Trigonal BiNi2GaO6 from first principles

BiNi2GaO6 was modelled from SbNi2GaO6 (R3) by replacing Sb by Bi.

We optimised the atoms and lattice with plane-wave r2SCAN in our DFT code, keeping the symmetry. We then ran PBEsol+SOC (VASP) on the result. For comparison we relaxed it with the hybrid HSE06 (our DFT code) and PBEsol (our DFT code).

Computing times, on virtual CPUs of a shared AMD EPYC server
Method | k-points | One run
r2SCAN (our DFT code) | 7×7×7 | 2.5 min on 1 CPU
PBEsol (our DFT code) | 7×7×7 | 91 s on 1 CPU
PBEsol+SOC (VASP) | 7×7×7 | not given
r2SCAN (our DFT code, second run) | 7×7×7 | 1.9 min on 1 CPU
SCAN+rVV10 (VASP) | 7×7×7 | not given
HSE06 (our DFT code) | 3×3×3 | 99 s on 1 CPU
PBEsol+DMFT (w2dynamics) | 8×8×8 | not given
One run is the wall time to compute the 10-atom cell from scratch, at fixed geometry with those k-points, plus any analysis of its bands, orbitals and charges, which differs between methods. Semilocal runs correct the energies, forces and stresses of HSE06 (our DFT code) for a coarse k-mesh, and a single run's time leaves them out. DMFT's k-points and times are for primitive cells, which can have fewer atoms, and one run covers its bands and all the iterations of its loop.

The HSE06 k-mesh is coarse, which can put its gap about 0.05 eV off. The density of states is a broadened average over interpolated bands, and can be 20% or more from the value at the Fermi level itself. Bulk BiNi2GaO6 was computed with one antiparallel order, which can lower its symmetry. At its relaxed geometry under PBEsol, the parallel order ends within 15 meV per magnetic atom, so the true order is left open. That test may not hold for r2SCAN, which finds much larger moments.

Property | Method and value
Band gap (eV) | r2SCAN gives 0.22, HSE06 gives 1.09, PBEsol gives 0.00, PBEsol+SOC gives 0.00
Formation energy (eV/atom) | r2SCAN gives −1.277, HSE06 gives −1.178, PBEsol gives −1.115
Spin moment per atom (μB) | r2SCAN gives 0.20, HSE06 gives 0.20, PBEsol gives 0.20, PBEsol+SOC gives 0.20
Volume per atom (Å³) | r2SCAN gives 10.60, HSE06 gives 10.64, PBEsol gives 10.45
Bulk modulus (GPa) | r2SCAN gives 168, PBEsol gives 165
Density of states at E_F (states/eV per atom) | PBEsol gives 0.32, PBEsol+SOC gives 0.29
Shear modulus (GPa) | r2SCAN gives 71, PBEsol gives 62

The r2SCAN gap is so narrow that the bands may be crossed or inverted. Dynamical mean-field theory (PBEsol+DMFT in w2dynamics; U = 8.9 eV and J = 0.93 eV on Ni d; a static U of 8 eV on O p) describes the paramagnet at 600 K. Such results depend on U and J, and a gap is typically 0.6 eV off. The paramagnet is an insulator, whose states are 24% Ni d just below the gap and 54% just above. It has a gap of about 0.7 eV and unscreened d moments of up to 1.7 μB.

At 0 K, PBEsol finds no imaginary vibration at the zone centre.

The crystal is trigonal, R3 (No. 146, hexagonal axes), with a = 5.151 Å, c = 13.839 Å. Its sites are O 9b (0.0236, 0.6549, 0.2592), 9b (0.0848, 0.3230, 0.1042); Ni 3a (0, 0, 0.9952), 3a (0, 0, 0.5095); Ga 3a (0, 0, 0.2029); Bi 3a (0, 0, 0.7266).